Relaxed structures: In4AlP2As3

In In4AlP2As3, every P atom was replaced by N or Sb. Each began in the structure of In4AlP2As3, and the atoms and the lattice relaxed within its symmetry.

In4AlP2As3 (R3m), relaxed in r2SCAN (VASP):
{"group": "R3m", "cell": {"a": 4.196, "c": 51.56}, "sites": [["Al", "3a", 0, 0, 0.9503], ["As", "3a", 0, 0, 0.2025], ["As", "3a", 0, 0, 0.3968], ["As", "3a", 0, 0, 0.7997], ["In", "3a", 0, 0, 0.1515], ["In", "3a", 0, 0, 0.3457], ["In", "3a", 0, 0, 0.5545], ["In", "3a", 0, 0, 0.7486], ["P", "3a", 0, 0, 0.6043], ["P", "3a", 0, 0, 0.9961]]}

In4AlP2As3 (R3m), relaxed in PBEsol (VASP):
{"group": "R3m", "cell": {"a": 4.184, "c": 51.38}, "sites": [["Al", "3a", 0, 0, 0.9502], ["As", "3a", 0, 0, 0.2026], ["As", "3a", 0, 0, 0.3968], ["As", "3a", 0, 0, 0.7997], ["In", "3a", 0, 0, 0.1515], ["In", "3a", 0, 0, 0.3456], ["In", "3a", 0, 0, 0.5546], ["In", "3a", 0, 0, 0.7486], ["P", "3a", 0, 0, 0.6044], ["P", "3a", 0, 0, 0.9961]]}

In4AlP2As3 (R3m), relaxed in LDA (SIESTA):
{"group": "R3m", "cell": {"a": 4.162, "c": 51.048}, "sites": [["Al", "3a", 0, 0, 0.95], ["As", "3a", 0, 0, 0.2026], ["As", "3a", 0, 0, 0.3969], ["As", "3a", 0, 0, 0.7997], ["In", "3a", 0, 0, 0.1515], ["In", "3a", 0, 0, 0.3458], ["In", "3a", 0, 0, 0.5545], ["In", "3a", 0, 0, 0.7486], ["P", "3a", 0, 0, 0.6044], ["P", "3a", 0, 0, 0.9961]]}

In4AlN2As3 (Cm), unstable to distortion according to a learned potential, relaxed in PBEsol (VASP):
{"group": "Cm", "cell": {"a": 6.658, "b": 3.953, "c": 16.493, "beta": 97.58}, "sites": [["Al", "2a", 0.0643, 0, 0.1425], ["As", "2a", 0.1114, 0.5, 0.8347], ["As", "2a", 0.1984, 0, 0.6048], ["As", "2a", 0.2937, 0.5, 0.3751], ["In", "2a", 0.171, 0.5, 0.9964], ["In", "2a", 0.2495, 0, 0.7636], ["In", "2a", 0.3364, 0.5, 0.5326], ["In", "2a", 0.4313, 0, 0.3014], ["N", "2a", 0.0146, 0, 0.0293], ["N", "2a", 0.3792, 0, 0.1696]]}

In4AlN2As3 (Cm), unstable to distortion according to a learned potential, relaxed in LDA (SIESTA):
{"group": "Cm", "cell": {"a": 6.652, "b": 3.927, "c": 16.389, "beta": 97.63}, "sites": [["Al", "2a", 0.0598, 0, 0.143], ["As", "2a", 0.1112, 0.5, 0.8346], ["As", "2a", 0.1993, 0, 0.6046], ["As", "2a", 0.2938, 0.5, 0.3749], ["In", "2a", 0.1693, 0.5, 0.9965], ["In", "2a", 0.2504, 0, 0.7637], ["In", "2a", 0.3385, 0.5, 0.5329], ["In", "2a", 0.4325, 0, 0.3017], ["N", "2a", 0.0131, 0, 0.029], ["N", "2a", 0.3822, 0, 0.1691]]}

In4AlSb2As3 (R3m), relaxed in r2SCAN (VASP):
{"group": "R3m", "cell": {"a": 4.395, "c": 53.812}, "sites": [["Al", "3a", 0, 0, 0.9497], ["As", "3a", 0, 0, 0.1983], ["As", "3a", 0, 0, 0.4019], ["As", "3a", 0, 0, 0.8001], ["In", "3a", 0, 0, 0.1491], ["In", "3a", 0, 0, 0.353], ["In", "3a", 0, 0, 0.5474], ["In", "3a", 0, 0, 0.7509], ["Sb", "3a", 0, 0, 0.6003], ["Sb", "3a", 0, 0, 0.9993]]}

In4AlSb2As3 (R3m), relaxed in PBEsol (VASP):
{"group": "R3m", "cell": {"a": 4.38, "c": 53.62}, "sites": [["Al", "3a", 0, 0, 0.9497], ["As", "3a", 0, 0, 0.1983], ["As", "3a", 0, 0, 0.402], ["As", "3a", 0, 0, 0.8001], ["In", "3a", 0, 0, 0.1491], ["In", "3a", 0, 0, 0.3531], ["In", "3a", 0, 0, 0.5474], ["In", "3a", 0, 0, 0.7509], ["Sb", "3a", 0, 0, 0.6002], ["Sb", "3a", 0, 0, 0.9993]]}

In4AlSb2As3 (R3m), relaxed in LDA (SIESTA):
{"group": "R3m", "cell": {"a": 4.349, "c": 53.229}, "sites": [["Al", "3a", 0, 0, 0.9496], ["As", "3a", 0, 0, 0.1984], ["As", "3a", 0, 0, 0.402], ["As", "3a", 0, 0, 0.8001], ["In", "3a", 0, 0, 0.1491], ["In", "3a", 0, 0, 0.353], ["In", "3a", 0, 0, 0.5475], ["In", "3a", 0, 0, 0.7509], ["Sb", "3a", 0, 0, 0.6002], ["Sb", "3a", 0, 0, 0.9992]]}
